Computed properties of Hf2CoAu (P21/m)

The starting structure is a calculated one from the Alexandria database (agm005804990).

The geometry is from r2SCAN (our DFT code, 500 eV cutoff) under symmetry constraints. Single-point runs followed with the hybrid HSE06 (our DFT code) and the hybrid HISS (our DFT code). Values from PBEsol (our DFT code) follow a separate relaxation.

Computing times, on virtual CPUs of a shared AMD EPYC server
Method | k-points | One run
r2SCAN (our DFT code) | 7×9×6 | 2.8 min on 1 CPU
r2SCAN (VASP) | 7×9×6 | not given
PBEsol (our DFT code) | 7×9×6 | 98 s on 1 CPU
MS-PBEl (VASP) | 7×9×6 | not given
r2SCAN (our DFT code, second run) | 7×9×6 | 1.7 min on 1 CPU
HISS (our DFT code) | 7×9×6 | 95 s on 12 CPUs
HSE06 (our DFT code) | 7×9×6 | 1.8 min on 12 CPUs
One run is the wall time to compute the 8-atom cell from scratch, at fixed geometry with those k-points, plus any analysis of its bands, orbitals and charges, which differs between methods.

The properties listed below are for a state with no moment on Co. HSE06 tends to make a metal's bands too wide and its moments too large, so a GGA is often nearer to measurement. HISS tends to make a metal's bands too wide and its moments too large, so a GGA is often nearer to measurement. HISS is a doubly range-separated hybrid on PBE, with exact exchange only at middle range. The density of states is a broadened average over interpolated bands, and can be 20% or more from the value at the Fermi level itself.

The crystal is monoclinic (P21/m). Its primitive cell in extended XYZ format, in Å:
8
Lattice="5.5322 0 -0.0414 0 4.1762 0 -2.707 0 6.1805" pbc="T T T"
Co -1.476 3.132 4.92
Co 4.301 1.044 1.219
Hf -0.188 3.132 2.533
Hf 3.013 1.044 3.606
Hf 1.614 3.132 5.696
Hf 1.211 1.044 0.443
Au 2.557 3.132 1.739
Au 0.268 1.044 4.4

Property | Method and value
Formation energy (eV/atom) | r2SCAN gives −0.412, PBEsol gives −0.470
Volume per atom (Å³) | r2SCAN gives 17.79, PBEsol gives 17.45
Bulk modulus (GPa) | PBEsol gives 158
Density of states at E_F (states/eV per atom) | r2SCAN gives 0.55, HSE06 gives 0.45, PBEsol gives 0.57, HISS gives 0.43
Shear modulus (GPa) | PBEsol gives 45
Debye temperature from elasticity (K) | PBEsol gives 227
Highest phonon at Γ (cm⁻¹) | PBEsol gives 198

It has no band gap in r2SCAN. It has none in HISS or HSE06 either. The machine-learned potential SevenNet-0 has no result, as it relaxes the parent to another structure.

At 0 K, PBEsol finds no imaginary vibration at the zone centre.